Relaxed structures: RuSi

In RuSi, one Si atom in 16 was replaced by Mo or Pd. All runs used one cell of 32 atoms, in which the atoms and the lattice relaxed.

RuSi (P213), relaxed in HSE12s:
{"group": "P2_13", "cell": {"a": 4.667}, "sites": [["Ru", "4a", 0.129, 0.871, 0.371], ["Si", "4a", 0.1622, 0.6622, 0.8378]]}

Mo substituting for Si in RuSi (P213), 1 in 16, relaxed in r2SCAN:
{"group": "R3", "cell": {"a": 13.33, "c": 8.19}, "sites": [["Mo", "3a", 0, 0, 0.3955], ["Ru", "3a", 0, 0, 0.0895], ["Ru", "9b", 0.0021, 0.6267, 0.6262], ["Ru", "9b", 0.0035, 0.1274, 0.63], ["Ru", "9b", 0.0403, 0.2147, 0.9597], ["Ru", "9b", 0.1666, 0.8331, 0.456], ["Ru", "9b", 0.1754, 0.4662, 0.9661], ["Si", "9b", 0.0508, 0.3561, 0.1987], ["Si", "9b", 0.0535, 0.8582, 0.1932], ["Si", "9b", 0.1388, 0.1141, 0.865], ["Si", "9b", 0.1422, 0.6949, 0.1958], ["Si", "9b", 0.1668, 0.3355, 0.7476]]}

Mo substituting for Si in RuSi (P213), 1 in 16, relaxed in PBEsol:
{"group": "R3", "cell": {"a": 13.288, "c": 8.162}, "sites": [["Mo", "3a", 0, 0, 0.3955], ["Ru", "3a", 0, 0, 0.0892], ["Ru", "9b", 0.0031, 0.6271, 0.6268], ["Ru", "9b", 0.0048, 0.1278, 0.6304], ["Ru", "9b", 0.0397, 0.215, 0.9604], ["Ru", "9b", 0.1666, 0.8329, 0.4541], ["Ru", "9b", 0.176, 0.4664, 0.9665], ["Si", "9b", 0.0509, 0.356, 0.1988], ["Si", "9b", 0.0533, 0.8579, 0.1937], ["Si", "9b", 0.1385, 0.1144, 0.8648], ["Si", "9b", 0.1427, 0.6951, 0.1962], ["Si", "9b", 0.1668, 0.3353, 0.7467]]}

Pd substituting for Si in RuSi (P213), 1 in 16, relaxed in r2SCAN:
{"group": "R3", "cell": {"a": 13.286, "c": 8.24}, "sites": [["Pd", "3a", 0, 0, 0.3953], ["Ru", "3a", 0, 0, 0.0905], ["Ru", "9b", 0.0011, 0.628, 0.6256], ["Ru", "9b", 0.0069, 0.1274, 0.6372], ["Ru", "9b", 0.0422, 0.214, 0.9607], ["Ru", "9b", 0.1656, 0.3336, 0.4565], ["Ru", "9b", 0.1688, 0.4563, 0.9563], ["Si", "9b", 0.0018, 0.5024, 0.4115], ["Si", "9b", 0.0541, 0.8616, 0.2001], ["Si", "9b", 0.0562, 0.359, 0.1979], ["Si", "9b", 0.1384, 0.1133, 0.8674], ["Si", "9b", 0.1468, 0.6956, 0.1915]]}

Pd substituting for Si in RuSi (P213), 1 in 16, relaxed in PBEsol:
{"group": "R3", "cell": {"a": 13.233, "c": 8.218}, "sites": [["Pd", "3a", 0, 0, 0.3967], ["Ru", "3a", 0, 0, 0.0912], ["Ru", "9b", 0.0025, 0.6286, 0.6261], ["Ru", "9b", 0.0085, 0.1287, 0.638], ["Ru", "9b", 0.0414, 0.2143, 0.9616], ["Ru", "9b", 0.166, 0.3336, 0.4545], ["Ru", "9b", 0.1699, 0.4569, 0.9564], ["Si", "9b", 0.0016, 0.5022, 0.4105], ["Si", "9b", 0.0535, 0.8611, 0.2005], ["Si", "9b", 0.0557, 0.3586, 0.1977], ["Si", "9b", 0.1382, 0.1139, 0.867], ["Si", "9b", 0.1477, 0.6963, 0.1917]]}

Pd substituting for Si in RuSi (P213), 1 in 16, relaxed in HSE12s:
{"group": "R3", "cell": {"a": 13.207, "c": 8.145}, "sites": [["Pd", "3a", 0, 0, 0.3916], ["Ru", "3a", 0, 0, 0.088], ["Ru", "9b", 0.0012, 0.6267, 0.6272], ["Ru", "9b", 0.0063, 0.1252, 0.6342], ["Ru", "9b", 0.0417, 0.2134, 0.9591], ["Ru", "9b", 0.1659, 0.3338, 0.4565], ["Ru", "9b", 0.1668, 0.4555, 0.9581], ["Si", "9b", 0.0015, 0.5019, 0.4122], ["Si", "9b", 0.0548, 0.3588, 0.1982], ["Si", "9b", 0.0551, 0.8612, 0.1993], ["Si", "9b", 0.1387, 0.1137, 0.8679], ["Si", "9b", 0.1446, 0.6952, 0.1941]]}
